NbMoGa10 (R-3)

This crystal was built from NbMoAl10 (R-3; itself made from MoAl5 by substitution) by replacing Al by Ga.

The geometry is from PBEsol (Quantum ESPRESSO, 50 Ry cutoff) under symmetry constraints. Values from the machine-learned potential SevenNet-0 follow a separate relaxation.

Computing times, on virtual CPUs of a shared server
Method | k-points | One run
PBEsol (Quantum ESPRESSO) | 7×7×7 | 3.6 min on 16 CPUs
MS2 (GPAW) | 7×7×7 | not given
SevenNet-0 | n/a | under 1 s on 1 CPU
One run is the wall time to compute the 12-atom cell from scratch, at fixed geometry with those k-points, plus any analysis of its bands, orbitals and charges, which differs between methods.

The density of states is a broadened average over interpolated bands, and can be 20% or more from the value at the Fermi level itself.

data_NbMoGa10
_symmetry_space_group_name_H-M 'R-3'
_symmetry_Int_Tables_number 148
_cell_length_a 5.072
_cell_length_b 5.072
_cell_length_c 25.684
_cell_angle_alpha 90
_cell_angle_beta 90
_cell_angle_gamma 120
loop_
_atom_site_label
_atom_site_fract_x
_atom_site_fract_y
_atom_site_fract_z
Ga1 0 0 0.3271
Ga2 0.0014 0.3637 0.249
Ga3 0 0 0.1731
Nb1 0 0 0
Mo1 0 0 0.5

At 0 K, SevenNet-0 finds a vibration that is very soft or unstable.

Formation energy (eV/atom): PBEsol gives −0.154, SevenNet-0 gives −0.161
Volume per atom (Å³): PBEsol gives 15.89, SevenNet-0 gives 16.50
Bulk modulus (GPa): SevenNet-0 gives 86
Density of states within 0.4 eV of E_F (states/eV per atom): PBEsol gives 0.25

It has no band gap in PBEsol.